Monoclinic MgP2TiTe6 from first principles

This crystal was built from MgP2TiSe6 (C2; itself made from MnPS3 by substitution) by replacing Se by Te.

We optimised the atoms and lattice with plane-wave PBE+D3(BJ), keeping the symmetry. We then ran the hybrid HSE06+D3(BJ)-ATM on the result.

Computing times, on virtual CPUs of a shared Intel Xeon (Granite Rapids) server
Method | k-points | One run
PBE+D3(BJ) | 6×6×5 | 3.5 min on 6 CPUs
r2SCAN+D3(BJ) | 6×6×5 | 6 min on 4 CPUs
HSE06+D3(BJ)-ATM | 4×4×3 | 13 min on 6 CPUs
One run is the wall time to compute the 10-atom cell from scratch, at fixed geometry with those k-points, plus any analysis of its bands, orbitals and charges, which differs between methods.

The density of states is a broadened average over interpolated bands, and can be 20% or more from the value at the Fermi level itself. The formation energy's elemental references include orthorhombic P. Bulk MgP2TiTe6 was computed with parallel spins. At its relaxed geometry under PBE+D3(BJ), the lower of two antiparallel starts ends about 15 meV per magnetic atom lower, so the moment, gap and stability given are not the ground state's.

Monoclinic, C2 (No. 5), with a = 6.844 Å, b = 11.865 Å, c = 7.234 Å, β = 108.1°
Mg 2a (0, 0.3338, 0)
P 4c (0.054, 0.9998, 0.163)
Ti 2a (0, 0.6668, 0)
Te 4c (0.248, 0.3189, 0.740), 4c (0.231, 0.5073, 0.260), 4c (0.273, 0.1738, 0.259)

Property | PBE+D3(BJ) | HSE06+D3(BJ)-ATM
Formation energy (eV/atom) | −0.246 | n/a
Spin moment per atom (μB) | 0.06 | 0.20
Volume per atom (Å³) | 27.92 | n/a
Density of states at E_F (states/eV per atom) | 0.56 | n/a

It has no band gap in PBE+D3(BJ), and the states at the Fermi level are mainly Ti d and Te p.